Relaxed structures: CdIn2Se4

Films of CdIn2Se4 with (101) faces were cut to different thicknesses. Each has the bulk's composition, and bare surfaces. Indices refer to the conventional cell of the ordered crystal (I-42m). The in-plane lattice was held at the bulk's, and all atoms relaxed.

The (101) surface of CdIn2Se4 (I-42m), 5.3 Å film, relaxed in PBE (GPAW):
7
Lattice="7.3468 -0.0025 0 -2.3483 5.3868 0 0 0 17.1562" pbc="T T F"
Se 5.193 0.491 6.437
Se -1.01 4.265 7.562
In 1.608 4.258 7.84
Cd 5.058 2.046 8.578
In 0.786 0.695 9.316
Se 2.563 2.618 9.594
Se 6.105 0.889 10.719

The (101) surface of CdIn2Se4 (I-42m), 10.6 Å film, relaxed in PBE (GPAW):
14
Lattice="7.3468 -0.0025 0 -2.3483 5.3868 0 0 0 22.4572" pbc="T T F"
Se 5.275 0.415 6.402
In 1.512 4.232 7.719
Se -1.08 4.502 7.685
Cd 5.145 2.137 8.358
Se 2.701 2.735 9.455
In 1.275 0.561 9.913
Se 6.16 0.978 10.634
Se 0.395 4.875 11.823
In -0.973 2.786 12.544
Se 3.811 3.219 13.003
Cd 2.586 1.021 14.1
In 3.523 5.109 14.738
Se 0.091 1.808 14.773
Se 1.41 5.141 16.055

The (101) surface of CdIn2Se4 (I-42m), 15.9 Å film, relaxed in PBE (GPAW):
21
Lattice="7.3468 -0.0025 0 -2.3483 5.3868 0 0 0 27.7582" pbc="T T F"
Se 5.275 0.404 6.399
In 1.515 4.237 7.738
Se -1.077 4.513 7.69
Cd 5.149 2.143 8.34
Se 2.71 2.728 9.463
In 1.271 0.563 9.927
Se 6.146 0.981 10.615
Se 0.412 4.828 11.798
In -1.024 2.753 12.556
Se 3.821 3.429 13.049
Cd 2.655 1.153 13.879
Se 0.194 1.847 14.709
In 3.987 4.937 15.203
Se 1.489 5.297 15.96
Se 5.404 3.863 17.143
In 4.029 1.765 17.832
Se 1.464 2.185 18.295
Cd -2.116 5.386 19.418
In 1.171 4.087 20.02
Se 5.082 0.787 20.068
Se -0.928 4.111 21.359
